Relaxed structures: In2Ga2N3As

In In2Ga2N3As, every In atom was replaced by Al or Sb. Each began in the structure of In2Ga2N3As, and the atoms and the lattice relaxed within its symmetry.

Al2Ga2N3As (Cm), relaxed in PBE (VASP):
{"group": "Cm", "cell": {"a": 12.51, "b": 3.38, "c": 5.897, "beta": 117.43}, "sites": [["Al", "2a", 0.2499, 0.5, 0.0869], ["Al", "2a", 0.4738, 0, 0.1006], ["As", "2a", 0.0628, 0, 0.3922], ["Ga", "2a", 0.0025, 0, 0.7053], ["Ga", "2a", 0.2706, 0, 0.5909], ["N", "2a", 0.0652, 0.5, 0.9157], ["N", "2a", 0.3027, 0, 0.9759], ["N", "2a", 0.3226, 0.5, 0.4824]]}
